Crystal record: Ti6NO2 (P-31m)

The starting structure is a calculated one, made by putting other elements into a structure from the Materials Project or the Crystallography Open Database and relaxing it with the learned potential PET-OMat.

Our DFT code relaxed the cell in r2SCAN, with our DFT code's soft PAW datasets, plane waves to 500 eV, Gaussian smearing of 0.1 eV. That geometry also served for the hybrid HSE06 (our DFT code). A copy was also relaxed with PBEsol (our DFT code) and the machine-learned potential MACE-MPA-0.

Computing times, on virtual CPUs of a shared AMD EPYC server
Method | k-points | One run
r2SCAN (our DFT code) | 7×7×7 | 30 s on 1 CPU
r2SCAN (VASP) | 7×7×7 | not given
PBEsol (our DFT code) | 7×7×7 | 16 s on 1 CPU
r2SCAN-L (VASP) | 7×7×7 | not given
MGGAC (VASP) | 7×7×7 | not given
r2SCAN+D3(BJ) (our DFT code) | 7×7×7 | 24 s on 1 CPU
HSE06 (our DFT code) | 7×7×7 | 35 s on 6 CPUs
MACE-MPA-0 | n/a | under 1 s on 1 CPU
PBEsol+DMFT (w2dynamics) | 8×8×8 | not given
One run is the wall time to compute the 9-atom cell from scratch, at fixed geometry with those k-points, plus any analysis of its bands, orbitals and charges, which differs between methods. DMFT's k-points and times are for primitive cells, which can have fewer atoms, and one run covers its bands and all the iterations of its loop.

HSE06 tends to make a metal's bands too wide and its moments too large, so a GGA is often nearer to measurement. The density of states is a broadened average over interpolated bands, and can be 20% or more from the value at the Fermi level itself.

The crystal is trigonal, P-31m (No. 162), with a = 5.138 Å, c = 4.768 Å. Its sites are N 1b (0, 0, 1/2); O 2c (1/3, 2/3, 0); Ti 6k (0, 0.3312, 0.256).

Property | r2SCAN | HSE06 | PBEsol | MACE-MPA-0
Formation energy (eV/atom) | −1.799 | n/a | −1.776 | −1.712
Volume per atom (Å³) | 12.11 | n/a | 11.85 | 12.25
Bulk modulus (GPa) | n/a | n/a | 207 | 188
Density of states at E_F (states/eV per atom) | 0.63 | 0.47 | 0.67 | n/a
Shear modulus (GPa) | n/a | n/a | 105 | 99
Debye temperature from elasticity (K) | n/a | n/a | 655 | 639
Highest phonon at Γ (cm⁻¹) | n/a | n/a | 596 | 486

It has no band gap in r2SCAN, and the states at the Fermi level are mainly Ti d. It has none in HSE06 either. Dynamical mean-field theory (PBEsol+DMFT in w2dynamics; U = 4.6 eV and J = 0.57 eV on Ti d; a static U of 6 eV on N p and 8 eV on O p) describes the paramagnet at 600 K. Such results depend on U and J, and some true Mott insulators stay metals. The paramagnet is a Fermi liquid. It has a mass enhancement of 1.2 and no large unscreened d moment.

At 0 K, PBEsol finds no imaginary vibration at the zone centre.